Crystal record: Ga3AlBN5 (R3m)

The starting structure is that of GaN (F-43m), with 1/5 of the Ga replaced by B and 1/5 of the Ga replaced by Al in one ordered arrangement.

The geometry is from r2SCAN (VASP, 520 eV cutoff) under symmetry constraints. Single-point runs followed with the hybrid HSE06 (VASP). Values from PBEsol (VASP) follow a separate relaxation.

Computing times, on virtual CPUs of a shared Intel Xeon server
Method | k-points | One run
r2SCAN (VASP) | 10×10×10 | 2.5 min on 6 CPUs
PBEsol (VASP) | 10×10×10 | 2.3 min on 2 CPUs
MS2 (VASP) | 10×10×10 | 6.6 min on 2 CPUs
HSE06 (VASP) | 10×10×10 | 2.7 h on 16 CPUs
One run is the wall time to compute the 10-atom cell from scratch, at fixed geometry with those k-points, plus any analysis of its bands, orbitals and charges, which differs between methods. HSE06 (VASP) takes its exact exchange from every second k-point along each axis.

A machine-learned potential finds that this structure, once disturbed, distorts and gains at least 111 meV per atom.

data_Ga3AlBN5
_symmetry_space_group_name_H-M 'R3m'
_symmetry_Int_Tables_number 160
_cell_length_a 3.063
_cell_length_b 3.063
_cell_length_c 37.49
_cell_angle_alpha 90
_cell_angle_beta 90
_cell_angle_gamma 120
loop_
_atom_site_label
_atom_site_fract_x
_atom_site_fract_y
_atom_site_fract_z
B1 0 0 0.7966
N1 0 0 0.3524
N2 0 0 0.7565
N3 0 0 0.1436
N4 0 0 0.548
N5 0 0 0.9523
Al1 0 0 0.0019
Ga1 0 0 0.404
Ga2 0 0 0.1954
Ga3 0 0 0.5993

Al has 4 N at 1.86 to 1.88 Å; Ga has 4 N at 1.91 to 1.94 Å; B has 4 N at 1.50 to 1.84 Å.

Property | Method and value
Band gap (eV) | r2SCAN gives 2.92, HSE06 gives 3.85, PBEsol gives 2.50
Formation energy (eV/atom) | r2SCAN gives −0.783, PBEsol gives −0.729
Volume per atom (Å³) | r2SCAN gives 10.15, PBEsol gives 10.10
Harmonic-mean electron mass (m_e) | r2SCAN gives 0.250, PBEsol gives 0.248
Harmonic-mean hole mass (m_e) | r2SCAN gives 0.58, PBEsol gives 0.57

In r2SCAN the gap is direct; the valence edge is mainly N p; the conduction edge is mainly N s and Ga s.

At 0 K, the machine-learned potential PET-OMAD-S finds it unstable, with imaginary vibration in a supercell of 40 atoms (down to 213i cm⁻¹).